SrHf2W2S6 (P4/mmm)

SrHf2W2S6 was modelled from BaHf2W2S6 (P4/mmm; itself made from BaNb4O6 by substitution) by replacing Ba by Sr.

We optimised the atoms and lattice with plane-wave PBEsol in VASP, keeping the symmetry. For comparison we relaxed it with the machine-learned potential PET-OMAD-S.

Computing times, on virtual CPUs of a shared server
Method | k-points | One run
PBEsol (VASP) | 6×6×3 | 5.3 min on 1 CPU
PET-OMAD-S | n/a | under 1 s on 1 CPU
One run is the wall time to compute the 11-atom cell from scratch, at fixed geometry with those k-points, plus any analysis of its bands, orbitals and charges, which differs between methods.

A machine-learned potential finds that this structure, once disturbed, distorts and gains at least 72 meV per atom. The density of states is a broadened average over interpolated bands, and can be 20% or more from the value at the Fermi level itself. The formation energy's elemental references include the S8 molecule.

data_SrHf2W2S6
_symmetry_space_group_name_H-M 'P4/mmm'
_symmetry_Int_Tables_number 123
_cell_length_a 4.798
_cell_length_b 4.798
_cell_length_c 9.204
_cell_angle_alpha 90
_cell_angle_beta 90
_cell_angle_gamma 90
loop_
_atom_site_label
_atom_site_fract_x
_atom_site_fract_y
_atom_site_fract_z
S1 0.5 0.5 0
S2 0 0.5 0.2388
S3 0 0 0.5
Sr1 0 0 0
Hf1 0.5 0.5 0.2841
W1 0 0.5 0.5

At 0 K, PET-OMAD-S finds it unstable, with imaginary vibration at the zone centre (down to 78i cm⁻¹).

Formation energy (eV/atom): PBEsol gives −1.054, PET-OMAD-S gives −1.049
Volume per atom (Å³): PBEsol gives 19.26, PET-OMAD-S gives 19.24
Bulk modulus (GPa): PET-OMAD-S gives 102
Density of states within 0.4 eV of E_F (states/eV per atom): PBEsol gives 0.30

It has no band gap in PBEsol, and the states at the Fermi level are mainly W d.